Relaxed structures: MoInO4

In MoInO4, one O atom in 32 (site 1 of 4) was replaced by N, P or S. All runs used one cell of 48 atoms, in which the atoms and the lattice relaxed.

MoInO4 (P21/c), spin-polarized, relaxed in HSE06:
{"group": "P2_1/c", "cell": {"a": 7.461, "b": 5.228, "c": 7.483, "beta": 101.19}, "sites": [["In", "4e", 0.1593, 0.7372, 0.8473], ["Mo", "4e", 0.3297, 0.2477, 0.1669], ["O", "4e", 0.1044, 0.0742, 0.6905], ["O", "4e", 0.197, 0.5539, 0.5917], ["O", "4e", 0.3094, 0.1086, 0.4291], ["O", "4e", 0.4463, 0.5999, 0.2896]]}

MoInO4 (P21/c), spin-polarized, relaxed in r2SCAN:
{"group": "P2_1/c", "cell": {"a": 7.459, "b": 5.234, "c": 7.499, "beta": 101.18}, "sites": [["In", "4e", 0.1613, 0.7395, 0.8477], ["Mo", "4e", 0.3304, 0.2494, 0.6673], ["O", "4e", 0.1021, 0.0753, 0.6886], ["O", "4e", 0.197, 0.5537, 0.5928], ["O", "4e", 0.3125, 0.1086, 0.4297], ["O", "4e", 0.4424, 0.5948, 0.2913]]}

N substituting for O (site 1 of 4) in MoInO4 (P21/c), 1 in 32, spin-polarized, relaxed in HSE06:
48
Lattice="-1.4599 5.2124 7.3296 -1.4787 -5.2101 7.324 7.5161 -5.198 -0.0048" pbc="T T T"
O 5.037 -3.209 0.491
Mo 2.213 -1.252 1.265
O 2.94 -3.061 2.172
O 6.291 -4.814 2.299
Mo 4.446 -4.019 2.421
O 5.429 -2.415 2.945
O 1.695 -0.555 3.154
O 4.299 -4.643 4.12
O 0.617 -2.892 4.323
In 5.409 -1.257 4.712
In 5.422 -6.437 4.815
Mo 1.512 -1.342 4.931
O -0.213 -0.343 5.04
O 3.148 -2.071 5.185
O 2.231 -4.687 5.78
O 2.217 0.505 5.783
O 5.535 -8.204 5.938
O 5.547 -3.033 5.867
Mo 3.819 -3.877 6.126
In -0.066 -3.854 6.192
In -0.01 1.386 6.24
O 4.691 -5.476 6.646
O 4.749 -0.299 6.615
O 0.965 -2.052 6.755
O 0.975 3.21 6.829
O 3.635 -3.124 7.839
O -0.125 -4.889 8.027
O -0.066 0.323 8.025
In 4.465 -6.587 8.431
In 4.643 -1.318 8.454
Mo 0.485 -1.424 8.58
N -1.041 -2.202 8.684
O -0.95 3.002 8.711
O 2.558 -0.293 8.832
O 2.38 -5.705 8.858
O 1.513 -3.047 9.441
O 4.791 -4.813 9.576
Mo 3.086 -3.859 9.77
In -0.86 -4.003 9.949
In -0.804 1.225 9.86
O 3.988 -2.293 10.335
O 0.277 -0.555 10.485
O 2.898 -4.655 11.492
O -0.835 -2.86 11.69
Mo 0.072 -1.298 12.246
O -1.687 -0.385 12.361
O 1.668 -2.084 12.545
Mo 2.354 -3.95 13.411

N substituting for O (site 1 of 4) in MoInO4 (P21/c), 1 in 32, spin-polarized, relaxed in PBEsol:
48
Lattice="-1.4788 5.2029 7.3151 -1.5056 -5.1971 7.3055 7.5221 -5.1811 -0.0281" pbc="T T T"
O 5.012 -3.204 0.448
Mo 2.219 -1.298 1.266
O 2.908 -2.983 2.117
O 6.274 -4.8 2.29
Mo 4.457 -3.994 2.391
O 5.407 -2.375 2.913
O 1.728 -0.58 3.16
O 4.252 -4.621 4.112
O 0.606 -2.871 4.349
In 5.384 -6.432 4.741
In 5.377 -1.246 4.697
Mo 1.502 -1.256 4.931
O -0.255 -0.351 5.01
O 3.143 -2.2 5.167
O 2.179 -4.798 5.784
O 2.198 0.388 5.767
O 5.552 -8.181 5.924
O 5.561 -3.011 5.874
Mo 3.803 -3.829 6.058
In -0.06 -3.849 6.189
In -0.023 1.38 6.223
O 4.68 -5.461 6.579
O 4.721 -0.27 6.556
O 0.978 -1.989 6.782
O 3.558 -3.161 7.776
O -0.139 -4.878 8.022
O -0.07 0.321 8.025
In 4.49 -6.551 8.376
In 4.578 -1.302 8.382
Mo 0.533 -1.415 8.562
N -1.052 -2.183 8.687
O -1.01 3.015 8.66
O 2.379 -5.587 8.827
O 2.489 -0.328 8.794
O 1.459 -2.95 9.41
O 4.797 -4.792 9.55
Mo 3.052 -3.9 9.698
In -0.887 -3.973 9.916
In -0.83 1.266 9.863
O 3.972 -2.312 10.251
O 0.27 -0.547 10.484
O 2.813 -4.601 11.427
O -0.858 -2.853 11.684
Mo 0.031 -1.232 12.229
O -1.75 -0.39 12.319
O 1.662 -2.197 12.478
Mo 2.309 -3.849 13.338
O -0.493 -1.979 14.131

N substituting for O (site 1 of 4) in MoInO4 (P21/c), 1 in 32, spin-polarized, relaxed in r2SCAN:
48
Lattice="-1.463 5.2267 7.3546 -1.4783 -5.2201 7.3467 7.4944 -5.2125 -0.012" pbc="T T T"
O 5.006 -3.208 0.483
Mo 2.208 -1.278 1.261
O 2.895 -3.057 2.163
O 6.276 -4.82 2.309
Mo 4.436 -4.028 2.433
O 5.399 -2.414 2.951
O 1.707 -0.564 3.163
O 4.264 -4.66 4.141
O 0.615 -2.899 4.346
In 5.362 -1.268 4.732
In 5.374 -6.467 4.819
Mo 1.509 -1.319 4.943
O -0.233 -0.354 5.043
O 3.175 -2.102 5.191
O 2.184 -4.722 5.817
O 2.176 0.488 5.815
O 5.545 -3.044 5.899
O 5.541 -8.23 5.965
Mo 3.801 -3.87 6.143
In -0.039 -3.875 6.207
In 0.005 1.378 6.248
O 4.725 -0.29 6.632
O 4.679 -5.485 6.66
O 0.98 -2.038 6.79
O 0.99 3.216 6.848
O 3.583 -3.135 7.859
O -0.131 -4.903 8.047
O -0.07 0.32 8.047
In 4.45 -6.586 8.454
In 4.593 -1.312 8.474
Mo 0.501 -1.424 8.594
N -1.049 -2.2 8.709
O -0.981 3.014 8.722
O 2.53 -0.316 8.849
O 2.394 -5.692 8.877
O 1.456 -3.039 9.484
O 4.789 -4.818 9.613
Mo 3.062 -3.885 9.798
In -0.79 1.249 9.896
In -0.834 -3.998 9.967
O 3.969 -2.303 10.354
O 0.286 -0.546 10.518
O 2.857 -4.659 11.525
O -0.837 -2.867 11.724
Mo 0.067 -1.282 12.279
O -1.707 -0.393 12.387
O 1.7 -2.11 12.563
Mo 2.336 -3.928 13.453
